K2Ge2PSb (P3m1)

This crystal was built from K2Sn2PSb (P3m1; itself made from NaSnSb by substitution) by replacing Sn by Ge.

Method
VASP relaxed the cell in PBE, with PBE PAW potentials (P, K_sv, Ge_d, Sb), a 500 eV cutoff, Gaussian smearing of 0.02 eV. That geometry also served for the hybrid HSE06 (VASP). A copy was also relaxed with the machine-learned potential PET-MAD-S 1.6.

Computing times, on virtual CPUs of a shared server
Method | k-points | One run
PBE (VASP) | 7×7×2 | not given
r2SCAN (GPAW) | 7×7×2 | 3.6 min on 2 CPUs
HSE06 (VASP) | 4×4×1 | not given
PET-MAD-S 1.6 | n/a | under 1 s on 1 CPU
One run is the wall time to compute the 6-atom cell from scratch, at fixed geometry with those k-points, plus any analysis of its bands, orbitals and charges, which differs between methods.

The HSE06 k-mesh misses a band edge, which was reached by a step of 0.15 eV along the PBE bands. The formation energy's elemental references include orthorhombic P.

Properties
Property | Method and value
Band gap (eV) | PBE gives 0.00, HSE06 gives 0.37
Formation energy (eV/atom) | PBE gives −0.249, PET-MAD-S 1.6 gives −0.344
Volume per atom (Å³) | PBE gives 29.54, PET-MAD-S 1.6 gives 28.57
Bulk modulus (GPa) | PBE gives 29, PET-MAD-S 1.6 gives 33
Highest TO phonon at Γ (cm⁻¹) | PBE gives 297, PET-MAD-S 1.6 gives 299

It has no band gap in PBE.

Stability
At 0 K, PBE finds no imaginary vibration at the zone centre.

Structure
{"space_group": "P3m1 (No. 156)", "abc_angstrom": [4.014, 4.014, 12.702], "angles": [90, 90, 120], "sites": [["P", "1c", 0.6667, 0.3333, 0.1942], ["K", "1b", 0.3333, 0.6667, 0.011], ["K", "1c", 0.6667, 0.3333, 0.4817], ["Ge", "1a", 0, 0, 0.2798], ["Ge", "1a", 0, 0, 0.8055], ["Sb", "1b", 0.3333, 0.6667, 0.6968]]}